Orthorhombic ScRh4In3 from first principles

ScRh4In3 was derived from ScRh4Ga3 (Pmmm) by replacing Ga by In.

How was it computed?
VASP relaxed the cell in r2SCAN, with PBE PAW potentials (Sc_sv, Rh_pv, In_d), a 450 eV cutoff, Gaussian smearing of 0.1 eV. A copy was also relaxed with PBEsol (GPAW) and the machine-learned potential PET-OMat-S.

Computing times, on virtual CPUs of a shared Intel Xeon server
Method | k-points | One run
r2SCAN (VASP) | 12×9×5 | not given
r2SCAN (GPAW) | 12×9×5 | 6.4 min on 8 CPUs
PBEsol (GPAW) | 12×9×5 | 2.8 min on 6 CPUs
MS-PBEl (VASP) | 12×9×5 | not given
SCAN (VASP) | 12×9×5 | not given
PET-OMat-S | n/a | under 1 s on 1 CPU
One run is the wall time to compute the 8-atom cell from scratch, at fixed geometry with those k-points, plus any analysis of its bands, orbitals and charges, which differs between methods.

The density of states is a broadened average over interpolated bands, and can be 20% or more from the value at the Fermi level itself.

Where are the atoms?
The crystal is orthorhombic (Pmmm). Its primitive cell in JSON:
{"lattice_angstrom": [[3.3584, 0.0, 0.0], [0.0, 4.4227, 0.0], [0.0, 0.0, 8.8763]], "species": ["Sc", "In", "In", "In", "Rh", "Rh", "Rh", "Rh"], "fractional": [[0.0, 0.0, 0.0], [0.0, 0.0, 0.5], [0.0, 0.5, 0.2478], [0.0, 0.5, 0.7522], [0.5, 0.5, 0.0], [0.5, 0.5, 0.5], [0.5, 0.0, 0.2479], [0.5, 0.0, 0.7521]]}

What is known of its stability?
At 0 K, PET-OMat-S finds no imaginary vibration in a supercell of 64 atoms.

What does the calculation predict?
Formation energy (eV/atom): r2SCAN gives −0.709, PBEsol gives −0.649, PET-OMat-S gives −0.611
Volume per atom (Å³): r2SCAN gives 16.48, PBEsol gives 16.19, PET-OMat-S gives 16.86
Bulk modulus (GPa): PET-OMat-S gives 145
Density of states at E_F (states/eV per atom): r2SCAN gives 0.28, PBEsol gives 0.28

It has no band gap in r2SCAN, and the states at the Fermi level are mainly Rh d.